Trigonal CdGeSeTe from first principles

CdGeSeTe was built from CdSnSeTe (R3m; itself made from CdSnTe2 by substitution) by replacing Sn by Ge.

PBE: plane-wave DFT (VASP), gave the structure
MACE-MPA-0: machine-learned potential, relaxed for itself

Computing times, on virtual CPUs of a shared server
Method | k-points | One run
PBE (VASP) | 10×10×10 | 2.1 min on 1 CPU
r2SCAN (VASP) | 10×10×10 | 75 s on 6 CPUs
MACE-MPA-0 | n/a | under 1 s on 1 CPU
One run is the wall time to compute the 4-atom cell from scratch, at fixed geometry with those k-points, plus any analysis of its bands, orbitals and charges, which differs between methods.

A machine-learned potential finds that this structure, once disturbed, distorts and gains at least 46 meV per atom.

The crystal is trigonal (R3m). Its primitive cell in extended XYZ format, in Å:
4
Lattice="4.1935 0 0 -2.0968 -3.6317 0 0 2.4211 -6.7939" pbc="T T T"
Se 2.097 -1.211 -1.631
Cd 0 0 -0.226
Ge 0 -2.421 -3.345
Te 0 0 -4.989

Cd has 3 Se at 2.80 and 3 Te at 3.16 Å; Ge has 3 Se at 2.97 and 3 Te at 2.93 Å.

Method | Formation energy (eV/atom) | Volume per atom (Å³)
PBE | −0.247 | 25.87
MACE-MPA-0 | −0.276 | 26.73

It has no band gap in PBE.

At 0 K, MACE-MPA-0 finds it unstable against strain.